Relaxed structures: ScIn2AlO6

In ScIn2AlO6, one O atom in 24 (3-fold site) was replaced by N or As. All runs used one cell of 40 atoms, in which the atoms and the lattice relaxed.

ScIn2AlO6 (C2/m), relaxed in HSE12s:
{"group": "C2/m", "cell": {"a": 9.216, "b": 5.427, "c": 5.136, "beta": 122.53}, "sites": [["Al", "2b", 0, 0.5, 0], ["In", "4i", 0.249, 0, 0.2089], ["O", "4i", 0.2391, 0.5, 0.3859], ["O", "8j", 0.0772, 0.2596, 0.8424], ["Sc", "2c", 0, 0, 0.5]]}

N substituting for O (3-fold site) in ScIn2AlO6 (C2/m), 1 in 24, spin-polarized, relaxed in HSE06:
40
Lattice="3.0411 -5.4602 -4.1771 3.0411 5.4602 -4.1771 3.4056 0 8.6573" pbc="T T T"
Sc 4.595 0 -6.214
O 5.808 0 -4.465
Al 3.052 -2.738 -4.171
Al 3.052 2.738 -4.171
O 5.029 -2.724 -3.716
O 5.029 2.724 -3.716
O 2.816 -1.42 -2.86
In 4.515 0 -2.89
O 2.816 1.42 -2.86
O 2.834 -4.043 -2.838
O 2.834 4.043 -2.838
Sc 6.259 -2.716 -1.935
Sc 6.259 2.716 -1.935
O 4.97 -4.148 -1.178
O 4.93 -1.32 -1.185
O 4.93 1.32 -1.185
O 4.97 4.148 -1.178
In 3.258 -2.73 -1.131
In 3.258 2.73 -1.131
In 8.029 0 -0.997
O 2.751 0 -0.311
Al 4.702 0 0.14
N 6.714 0 0.592
In 1.493 0 1.288
In 6.222 -2.747 1.448
In 6.222 2.747 1.448
O 4.539 -4.143 1.462
O 4.509 -1.321 1.481
O 4.509 1.321 1.481
O 4.539 4.143 1.462
O 6.685 -4.039 3.151
O 6.659 -1.422 3.158
In 4.972 0 3.172
O 6.659 1.422 3.158
O 6.685 4.039 3.151
O 4.445 -2.783 4.031
O 4.445 2.783 4.031
Al 1.718 0 4.323
O 3.707 0 4.776
Sc 4.932 0 6.556

N substituting for O (3-fold site) in ScIn2AlO6 (C2/m), 1 in 24, spin-polarized, relaxed in PBEsol:
40
Lattice="3.0447 -5.4589 -4.1967 3.0447 5.4589 -4.1967 3.3748 0 8.6725" pbc="T T T"
Sc 4.598 0 -6.25
O 5.817 0 -4.504
Al 3.054 -2.739 -4.19
Al 3.054 2.739 -4.19
O 5.021 -2.722 -3.726
O 5.021 2.722 -3.726
O 2.827 -4.043 -2.856
O 2.808 -1.419 -2.88
In 4.516 0 -2.922
O 2.808 1.419 -2.88
O 2.827 4.043 -2.856
Sc 6.247 -2.712 -1.962
Sc 6.247 2.712 -1.962
O 4.972 -4.145 -1.191
O 4.929 -1.321 -1.198
O 4.929 1.321 -1.198
O 4.972 4.145 -1.191
In 3.246 -2.731 -1.135
In 3.246 2.731 -1.135
In 8.001 0 -1.007
O 2.749 0 -0.332
Al 4.699 0 0.128
N 6.691 0 0.591
In 1.494 0 1.282
In 6.21 -2.739 1.428
In 6.21 2.739 1.428
O 4.518 -4.139 1.451
O 4.485 -1.321 1.47
O 4.485 1.321 1.47
O 4.518 4.139 1.451
O 6.669 -4.037 3.145
O 6.669 4.037 3.145
O 6.641 -1.419 3.156
In 4.944 0 3.177
O 6.641 1.419 3.156
O 4.433 -2.787 4.019
O 4.433 2.787 4.019
Al 1.704 0 4.331
O 3.679 0 4.791
Sc 4.9 0 6.563

N substituting for O (3-fold site) in ScIn2AlO6 (C2/m), 1 in 24, spin-polarized, relaxed in r2SCAN:
40
Lattice="3.05 -5.4629 -4.1928 3.05 5.4629 -4.1928 3.3926 0 8.673" pbc="T T T"
Sc 4.607 0 -6.241
O 5.83 0 -4.492
Al 3.06 -2.74 -4.186
Al 3.06 2.74 -4.186
O 5.03 -2.724 -3.727
O 5.03 2.724 -3.727
O 2.837 -4.043 -2.854
O 2.819 -1.421 -2.877
In 4.525 0 -2.913
O 2.819 1.421 -2.877
O 2.837 4.043 -2.854
Sc 6.265 -2.716 -1.952
Sc 6.265 2.716 -1.952
O 4.98 -4.151 -1.185
O 4.938 -1.32 -1.192
O 4.938 1.32 -1.192
O 4.98 4.151 -1.185
In 3.258 -2.732 -1.133
In 3.258 2.732 -1.133
In 8.032 0 -1.007
O 2.76 0 -0.322
Al 4.708 0 0.132
N 6.711 0 0.587
In 1.495 0 1.284
In 6.226 -2.749 1.435
In 6.226 2.749 1.435
O 4.535 -4.145 1.454
O 4.506 -1.321 1.472
O 4.506 1.321 1.472
O 4.535 4.145 1.454
O 6.687 -4.039 3.152
O 6.661 -1.423 3.159
In 4.965 0 3.178
O 6.661 1.423 3.159
O 6.687 4.039 3.152
O 4.45 -2.783 4.028
O 4.45 2.783 4.028
Al 1.71 0 4.331
O 3.692 0 4.788
Sc 4.924 0 6.566

N substituting for O (3-fold site) in ScIn2AlO6 (C2/m), 1 in 24, spin-polarized, relaxed in HSE12s:
40
Lattice="3.0285 -5.4335 -4.1536 3.0285 5.4335 -4.1536 3.3937 0 8.6102" pbc="T T T"
Sc 4.576 0 -6.179
O 5.784 0 -4.436
Al 3.04 -2.724 -4.147
Al 3.04 2.724 -4.147
O 5.009 -2.711 -3.698
O 5.009 2.711 -3.698
In 4.495 0 -2.872
O 2.826 -4.022 -2.821
O 2.808 -1.413 -2.843
O 2.808 1.413 -2.843
O 2.826 4.022 -2.821
Sc 6.234 -2.702 -1.922
Sc 6.234 2.702 -1.922
O 4.947 -4.129 -1.172
O 4.907 -1.313 -1.178
O 4.907 1.313 -1.178
O 4.947 4.129 -1.172
In 3.247 -2.718 -1.125
In 3.247 2.718 -1.125
In 8.002 0 -0.994
O 2.739 0 -0.305
Al 4.68 0 0.14
N 6.689 0 0.585
In 1.485 0 1.283
In 6.195 -2.734 1.442
In 6.195 2.734 1.442
O 4.525 -4.123 1.456
O 4.494 -1.315 1.474
O 4.494 1.315 1.474
O 4.525 4.123 1.456
O 6.656 -4.019 3.134
O 6.631 -1.416 3.141
O 6.631 1.416 3.141
O 6.656 4.019 3.134
In 4.955 0 3.155
O 4.428 -2.767 4.012
O 4.428 2.767 4.012
Al 1.711 0 4.299
O 3.693 0 4.748
Sc 4.915 0 6.521

As substituting for O (3-fold site) in ScIn2AlO6 (C2/m), 1 in 24, spin-polarized, relaxed in HSE06:
40
Lattice="3.1059 -5.4488 -4.1934 3.1059 5.4488 -4.1934 3.6245 0 8.7978" pbc="T T T"
Sc 4.792 0 -6.053
O 6 0 -4.37
Al 3.331 -2.722 -4.156
Al 3.331 2.722 -4.156
O 5.177 -2.685 -3.736
O 5.177 2.685 -3.736
O 2.931 -1.415 -2.873
O 2.931 1.415 -2.873
O 2.944 -4.025 -2.82
In 4.639 0 -2.824
O 2.944 4.025 -2.82
Sc 1.618 0 -2.178
Sc 6.472 -2.679 -1.807
Sc 6.472 2.679 -1.807
O 5.104 -4.148 -1.172
In 8.592 0 -1.197
O 5.104 4.148 -1.172
In 3.376 -2.744 -1.113
O 4.967 -1.331 -1.138
O 4.967 1.331 -1.138
In 3.376 2.744 -1.113
O 2.762 0 -0.276
Al 4.57 0 0.195
As 7.007 0 0.577
In 1.532 0 1.346
O 4.768 -4.084 1.456
O 4.768 4.084 1.456
In 6.43 -2.661 1.558
O 4.579 -1.299 1.601
O 4.579 1.299 1.601
In 6.43 2.661 1.558
O 7.055 -3.97 3.219
O 7.055 3.97 3.219
O 6.911 -1.392 3.32
In 5.163 0 3.293
O 6.911 1.392 3.32
O 4.491 -2.728 4.073
O 4.491 2.728 4.073
Al 1.811 0 4.354
O 3.918 0 4.937

As substituting for O (3-fold site) in ScIn2AlO6 (C2/m), 1 in 24, spin-polarized, relaxed in PBEsol:
40
Lattice="3.0962 -5.4548 -4.2388 3.0962 5.4548 -4.2388 3.496 0 8.8062" pbc="T T T"
Sc 4.781 0 -6.078
O 5.993 0 -4.434
Al 3.138 -2.73 -4.219
Al 3.138 2.73 -4.219
O 5.121 -2.682 -3.749
O 5.121 2.682 -3.749
O 2.882 -1.409 -2.908
In 4.599 0 -2.893
O 2.882 1.409 -2.908
O 2.884 -4.033 -2.845
O 2.884 4.033 -2.845
Sc 1.601 0 -2.18
Sc 6.383 -2.68 -1.927
Sc 6.383 2.68 -1.927
In 8.449 0 -1.282
O 5.077 -4.146 -1.222
O 4.929 -1.335 -1.169
O 4.929 1.335 -1.169
O 5.077 4.146 -1.222
In 3.307 -2.746 -1.124
In 3.307 2.746 -1.124
O 2.705 0 -0.319
Al 4.504 0 0.149
As 6.919 0 0.539
In 1.492 0 1.33
O 4.691 -4.069 1.402
O 4.691 4.069 1.402
In 6.37 -2.655 1.483
In 6.37 2.655 1.483
O 4.494 -1.3 1.555
O 4.494 1.3 1.555
O 6.931 -3.97 3.173
O 6.931 3.97 3.173
O 6.79 -1.38 3.279
In 5.046 0 3.265
O 6.79 1.38 3.279
O 4.551 -2.731 4.074
O 4.551 2.731 4.074
Al 1.81 0 4.351
O 3.779 0 4.907

As substituting for O (3-fold site) in ScIn2AlO6 (C2/m), 1 in 24, spin-polarized, relaxed in r2SCAN:
40
Lattice="3.1039 -5.46 -4.2271 3.1039 5.46 -4.2271 3.5379 0 8.8062" pbc="T T T"
Sc 4.787 0 -6.082
O 6.006 0 -4.42
Al 3.201 -2.727 -4.201
Al 3.201 2.727 -4.201
O 5.137 -2.685 -3.751
O 5.137 2.685 -3.751
O 2.9 -1.412 -2.9
In 4.619 0 -2.876
O 2.9 1.412 -2.9
O 2.911 -4.03 -2.84
O 2.911 4.03 -2.84
Sc 1.613 0 -2.173
Sc 6.421 -2.686 -1.888
Sc 6.421 2.686 -1.888
In 8.509 0 -1.264
O 5.092 -4.155 -1.205
O 4.942 -1.335 -1.161
O 4.942 1.335 -1.161
O 5.092 4.155 -1.205
In 3.333 -2.751 -1.119
In 3.333 2.751 -1.119
O 2.734 0 -0.302
Al 4.535 0 0.162
As 6.958 0 0.538
In 1.504 0 1.334
O 4.718 -4.081 1.418
O 4.718 4.081 1.418
In 6.397 -2.662 1.504
In 6.397 2.662 1.504
O 4.527 -1.3 1.564
O 4.527 1.3 1.564
O 6.972 -3.973 3.192
O 6.972 3.973 3.192
O 6.833 -1.388 3.29
In 5.085 0 3.279
O 6.833 1.388 3.29
O 4.549 -2.715 4.078
O 4.549 2.715 4.078
Al 1.81 0 4.353
O 3.812 0 4.918

As substituting for O (3-fold site) in ScIn2AlO6 (C2/m), 1 in 24, spin-polarized, relaxed in HSE12s:
40
Lattice="3.1044 -5.417 -4.1378 3.1044 5.417 -4.1378 3.7642 0 8.786" pbc="T T T"
Sc 4.775 0 -6.018
O 5.985 0 -4.285
Al 3.418 -2.706 -4.097
Al 3.418 2.706 -4.097
Al 7.837 0 -3.959
O 5.227 -2.681 -3.676
O 5.227 2.681 -3.676
O 2.975 -4.002 -2.783
O 2.995 -1.416 -2.812
O 2.995 1.416 -2.812
O 2.975 4.002 -2.783
In 4.657 0 -2.728
Sc 1.651 0 -2.136
Sc 6.519 -2.678 -1.728
Sc 6.519 2.678 -1.728
In 8.737 0 -1.153
O 5.102 -4.133 -1.121
In 3.428 -2.71 -1.093
O 5.025 -1.321 -1.074
O 5.025 1.321 -1.074
In 3.428 2.71 -1.093
O 5.102 4.133 -1.121
O 2.841 0 -0.218
Al 4.653 0 0.265
As 7.123 0 0.609
In 1.555 0 1.341
O 4.828 -4.076 1.482
O 4.828 4.076 1.482
In 6.499 -2.654 1.635
In 6.499 2.654 1.635
O 4.681 -1.289 1.662
O 4.681 1.289 1.662
O 7.185 -3.939 3.279
In 5.292 0 3.344
O 7.185 3.939 3.279
O 7.048 -1.39 3.374
O 7.048 1.39 3.374
O 4.482 -2.697 4.074
O 4.482 2.697 4.074
O 4.213 0 5.055
